Zr3TaNb2N6 (Cm)

This crystal was modelled from Ti3TaNb2N6 (Cm; itself made from NbN by substitution) by replacing Ti by Zr.

Method
VASP relaxed the cell in PBE, with PBE PAW potentials (N, Zr_sv, Nb_sv, Ta_pv), a 520 eV cutoff, Gaussian smearing of 0.1 eV. A copy was also relaxed with the machine-learned potential PET-OMat-S.

Computing times, on virtual CPUs of a shared server
Method | k-points | One run
PBE (VASP) | 11×11×5 | 3.1 min on 8 CPUs
TPSS (VASP) | 11×11×5 | 4.4 min on 12 CPUs
PET-OMat-S | n/a | under 1 s on 1 CPU
One run is the wall time to compute the 12-atom cell from scratch, at fixed geometry with those k-points, plus any analysis of its bands, orbitals and charges, which differs between methods.

The density of states is a broadened average over interpolated bands, and can be 20% or more from the value at the Fermi level itself.

Properties
Property | PBE | PET-OMat-S
Formation energy (eV/atom) | −1.404 | −1.421
Volume per atom (Å³) | 11.38 | 11.45
Bulk modulus (GPa) | n/a | 272
Density of states within 0.4 eV of E_F (states/eV per atom) | 0.34 | n/a

It has no band gap in PBE, and the states at the Fermi level are mainly Zr d and Nb d.

Stability
At 0 K, PET-OMat-S finds no imaginary vibration in a supercell of 24 atoms.

Structure
The crystal is monoclinic (Cm). Its primitive cell in POSCAR format:
Zr3TaNb2N6
1.0
0 -3.077 0
-6.1422 1.5385 -0.1027
2.8047 0 -7.1814
N Zr Nb Ta
6 3 2 1
Direct
0.1686 0.3371 0.8305
0.9953 0.9906 0.996
0.5019 0.0038 0.5006
0.3267 0.6533 0.6629
0.834 0.6679 0.1652
0.674 0.348 0.3455
0.9693 0.9385 0.6897
0.029 0.0579 0.3054
0.6401 0.2802 0.0336
0.3069 0.6137 0.3589
0.3598 0.7196 0.9685
0.6947 0.3893 0.6432